Relaxed structures: La2Cu3Ga6

Films of La2Cu3Ga6 with (10-10) faces were cut to different thicknesses. Each has the bulk's composition, and bare surfaces. Indices refer to the conventional cell of the ordered crystal (P-62m). The in-plane lattice was held at the bulk's, and all atoms relaxed.

La2Cu3Ga6 (P-62m), relaxed in PBEsol:
{"group": "P-62m", "cell": {"a": 7.575, "c": 4.094}, "sites": [["Cu", "3f", 0, 0.639, 0], ["Ga", "3f", 0, 0.3115, 0], ["Ga", "3g", 0, 0.8054, 0.5], ["La", "2d", "1/3", "2/3", 0.5]]}

The (10-10) surface of La2Cu3Ga6 (P-62m), 6.6 Å film, relaxed in r2SCAN:
11
Lattice="7.6268 0 0 0 4.1398 0 0 0 17.7375" pbc="T T F"
La 0.006 0 6.743
Cu 5.199 2.07 6.695
Ga 2.662 2.07 6.927
Ga 4.461 0 7.422
Ga 2.352 0 8.869
Cu 1.045 2.07 8.869
Ga 6.268 2.07 8.869
Ga 4.461 0 10.315
Ga 2.662 2.07 10.81
La 0.006 0 10.995
Cu 5.199 2.07 11.042

The (10-10) surface of La2Cu3Ga6 (P-62m), 6.6 Å film, relaxed in PBEsol:
11
Lattice="7.5753 0 0 0 4.0936 0 0 0 17.7375" pbc="T T F"
Cu 5.199 2.047 6.652
La 7.574 0 6.752
Ga 2.649 2.047 6.935
Ga 4.44 0 7.434
Ga 2.321 0 8.869
Cu 1.009 2.047 8.869
Ga 6.185 2.047 8.869
Ga 4.44 0 10.303
Ga 2.649 2.047 10.803
La 7.574 0 10.985
Cu 5.199 2.047 11.085

The (10-10) surface of La2Cu3Ga6 (P-62m), 13.1 Å film, relaxed in r2SCAN:
22
Lattice="7.6268 0 0 0 4.1398 0 0 0 24.298" pbc="T T F"
Ga 2.331 2.07 6.61
Ga 4.174 0 6.775
La 7.508 0 6.941
Cu 4.152 2.07 8.369
Cu 1.31 2.07 8.914
Ga 2.55 0 9.052
Ga 6.587 2.07 9.074
Ga 5.116 0 9.665
Ga 2.75 2.07 10.955
Cu 5.25 2.07 11.128
La 0.22 0 11.281
La 4.033 0 13.017
Cu 1.436 2.07 13.17
Ga 6.563 2.07 13.343
Ga 1.303 0 14.633
Ga 6.363 0 15.246
Ga 2.773 2.07 15.224
Cu 5.124 2.07 15.384
Cu 0.338 2.07 15.929
La 3.695 0 17.357
Ga 0.361 0 17.523
Ga 6.145 2.07 17.688

The (10-10) surface of La2Cu3Ga6 (P-62m), 13.1 Å film, relaxed in PBEsol:
22
Lattice="7.5753 0 0 0 4.0936 0 0 0 24.298" pbc="T T F"
Ga 2.299 2.047 6.61
Ga 4.201 0 6.787
La 7.461 0 6.978
Cu 4.109 2.047 8.391
Cu 1.285 2.047 8.918
Ga 2.522 0 9.013
Ga 6.522 2.047 9.093
Ga 5.044 0 9.737
Ga 2.754 2.047 10.947
Cu 5.24 2.047 11.183
La 0.227 0 11.26
La 4.015 0 13.038
Cu 1.452 2.047 13.115
Ga 6.542 2.047 13.351
Ga 1.256 0 14.561
Ga 2.735 2.047 15.205
Ga 6.31 0 15.285
Cu 5.072 2.047 15.38
Cu 0.322 2.047 15.907
La 3.674 0 17.32
Ga 0.413 0 17.511
Ga 6.087 2.047 17.688

The (10-10) surface of La2Cu3Ga6 (P-62m), 19.7 Å film, relaxed in r2SCAN:
33
Lattice="7.6268 0 0 0 4.1398 0 0 0 30.8584" pbc="T T F"
Ga 2.189 2.071 6.553
Ga 4.084 0.002 6.676
La 7.358 0 6.887
Cu 4.052 2.072 8.314
Ga 2.432 4.139 8.839
Cu 1.19 2.069 8.885
Ga 6.441 2.069 9.052
Ga 4.892 4.139 9.788
Ga 2.778 2.07 10.873
La 0.162 0 11.14
Cu 5.27 2.069 11.224
Cu 1.542 2.07 13.085
La 4.014 0 13.195
Ga 6.605 2.07 13.398
Ga 0.984 0 14.179
Ga 6.354 0 15.429
Ga 2.604 2.07 15.429
Cu 5.085 2.07 15.429
Ga 0.984 0 16.679
Ga 6.605 2.07 17.46
La 4.014 0 17.664
Cu 1.542 2.07 17.774
Cu 5.27 2.069 19.635
La 0.162 0 19.718
Ga 2.778 2.07 19.986
Ga 4.892 4.139 21.07
Ga 6.441 2.069 21.806
Cu 1.19 2.069 21.973
Ga 2.432 4.139 22.019
Cu 4.052 2.072 22.544
La 7.358 0 23.971
Ga 4.084 0.002 24.182
Ga 2.189 2.071 24.305

The (10-10) surface of La2Cu3Ga6 (P-62m), 19.7 Å film, relaxed in PBEsol:
33
Lattice="7.5753 0 0 0 4.0936 0 0 0 30.8584" pbc="T T F"
Ga 2.168 2.048 6.577
Ga 4.105 0.002 6.732
La 7.329 0 6.946
Cu 4.005 2.05 8.374
Cu 1.172 2.046 8.912
Ga 2.411 4.093 8.866
Ga 6.388 2.046 9.085
Ga 4.846 4.093 9.853
Ga 2.756 2.046 10.905
La 0.164 4.093 11.161
Cu 5.239 2.046 11.269
Cu 1.541 2.047 13.081
La 3.987 4.093 13.214
Ga 6.564 2.046 13.399
Ga 0.969 0 14.178
Ga 6.302 0 15.429
Ga 2.582 2.047 15.429
Cu 5.036 2.047 15.429
Ga 0.969 0 16.68
Ga 6.564 2.046 17.459
La 3.987 4.093 17.644
Cu 1.541 2.047 17.777
Cu 5.239 2.046 19.589
La 0.164 4.093 19.697
Ga 2.756 2.046 19.953
Ga 4.846 4.093 21.005
Ga 6.388 2.046 21.773
Cu 1.172 2.046 21.947
Ga 2.411 4.093 21.992
Cu 4.005 2.05 22.484
La 7.329 0 23.913
Ga 4.105 0.002 24.126
Ga 2.168 2.048 24.281
